SrCaRu2Pb4O12 (P-1)

This crystal was derived from SrRuPb2O6 (P21/c) by replacing 50% of the Sr by Ca in an ordered pattern.

The geometry is from r2SCAN (VASP, 520 eV cutoff) under symmetry constraints. Values from PBEsol (VASP) and the machine-learned potential SevenNet-l3i5 follow a separate relaxation.

Computing times, on virtual CPUs of a shared Intel Xeon server
Method | k-points | One run
r2SCAN (VASP) | 6×5×4 | not given
r2SCAN (GPAW) | 6×5×4 | 65 min on 8 CPUs
PBEsol (VASP) | 6×5×4 | not given
mBEEF (VASP) | 6×5×4 | not given
HSE06 (VASP) | 4×3×2 | not given
SevenNet-l3i5 | n/a | 1.4 s on 1 CPU
PBEsol+DMFT (w2dynamics) | 6×6×4 | not given
One run is the wall time to compute the 20-atom cell from scratch, at fixed geometry with those k-points, plus any analysis of its bands, orbitals and charges, which differs between methods. DMFT's k-points and times are for primitive cells, which can have fewer atoms, and one run covers its bands and all the iterations of its loop.

r2SCAN tends to overstate a metal's moments. The spins were started parallel, and another order may lie lower.

Formation energy (eV/atom): r2SCAN gives −1.615, PBEsol gives −1.511, SevenNet-l3i5 gives −1.393
Spin moment per atom (μB): r2SCAN gives 0.20, PBEsol gives 0.16
Volume per atom (Å³): r2SCAN gives 14.22, PBEsol gives 13.90, SevenNet-l3i5 gives 14.87
Bulk modulus (GPa): SevenNet-l3i5 gives 82

It has no band gap in r2SCAN, and the states at the Fermi level are mainly O p and Ru d. Dynamical mean-field theory (PBEsol+DMFT in w2dynamics; U = 4.8 eV and J = 0.62 eV on Ru d; a static U of 8 eV on O p) describes the paramagnet at 600 K. Such results depend on U and J, and some true Mott insulators stay metals. The paramagnet is a bad metal, in which d electrons of Ru scatter too strongly to form quasiparticles, so it has no mass enhancement. It has unscreened d moments of up to 1.4 μB.

At 0 K, SevenNet-l3i5 finds a vibration that is very soft or unstable. Its r2SCAN energy of mixing from SrRuPb2O6 and CaRuPb2O6 in the P21/c structure is +7 meV/atom.

The crystal is triclinic (P-1). Its primitive cell in fractional coordinates:
a, b, c = 5.627, 6.113, 9.942 Å; α, β, γ = 90.36°, 123.71°, 90.01°
O 0.1759 0.6578 0.9675
O 0.8241 0.3422 0.0325
O 0.8204 0.1728 0.5315
O 0.1796 0.8272 0.4685
O 0.2503 0.256 0.4279
O 0.7497 0.744 0.5721
O 0.7344 0.7585 0.0732
O 0.2656 0.2415 0.9268
O 0.3785 0.5623 0.7762
O 0.6215 0.4377 0.2238
O 0.6115 0.0649 0.7175
O 0.3885 0.9351 0.2825
Ca 0 0.5 0.5
Sr 0 0 0
Ru 0.5 0.5 0
Ru 0.5 0 0.5
Pb 0.2291 0.543 0.2378
Pb 0.7709 0.457 0.7622
Pb 0.7796 0.0471 0.2713
Pb 0.2204 0.9529 0.7287